Computed properties of Sr3Pd2Sn3 (C2/m)

The starting structure is a calculated one from the Alexandria database (agm002321222).

How was it computed?
PBEsol: plane-wave DFT, gave the structure
HSE06: hybrid DFT, at the PBEsol geometry
PET-MAD-S 1.6: machine-learned potential, relaxed for itself
r2SCAN: meta-GGA DFT, relaxed for itself

Computing times, on virtual CPUs of a shared AMD EPYC server
Method | k-points | One run
PBEsol | 8×7×8 | 1.9 min on 1 CPU
r2SCAN | 8×7×8 | 64 s on 2 CPUs
HSE06 | 8×7×8 | 85 s on 16 CPUs
HSE12s | 8×7×8 | 60 s on 16 CPUs
PET-MAD-S 1.6 | n/a | under 1 s on 1 CPU
One run is the wall time to compute the 8-atom cell from scratch, at fixed geometry with those k-points, plus any analysis of its bands, orbitals and charges, which differs between methods.

HSE06 tends to make a metal's bands too wide and its moments too large, so a GGA is often nearer to measurement. The density of states is a broadened average over interpolated bands, and can be 20% or more from the value at the Fermi level itself.

Where are the atoms?
The crystal is monoclinic (C2/m). Its primitive cell in fractional coordinates:
a, b, c = 4.662, 5.52, 8.919 Å; α, β, γ = 100.14°, 105.15°, 90°
Sr 0 0 0
Sr 0.1561 0.5737 0.3123
Sr 0.8439 0.4263 0.6877
Pd 0.2176 0.0963 0.4351
Pd 0.7824 0.9037 0.5649
Sn 0.5 0.5 0
Sn 0.3582 0.9319 0.7164
Sn 0.6418 0.0681 0.2836

What is known of its stability?
At 0 K, PBEsol finds a vibration that is very soft or unstable.

What does the calculation predict?
Property | Method and value
Formation energy (eV/atom) | PBEsol gives −0.714, PET-MAD-S 1.6 gives −0.760, r2SCAN gives −0.745
Volume per atom (Å³) | PBEsol gives 27.23, PET-MAD-S 1.6 gives 28.24, r2SCAN gives 28.27
Bulk modulus (GPa) | PBEsol gives 44, PET-MAD-S 1.6 gives 41, r2SCAN gives 43
Density of states at E_F (states/eV per atom) | PBEsol gives 0.50, HSE06 gives 0.40, r2SCAN gives 0.47
Shear modulus (GPa) | PBEsol gives 24, PET-MAD-S 1.6 gives 20, r2SCAN gives 23
Debye temperature from elasticity (K) | PBEsol gives 213, PET-MAD-S 1.6 gives 196, r2SCAN gives 209

It has no band gap in PBEsol. It has none in HSE06 or HSE12s either.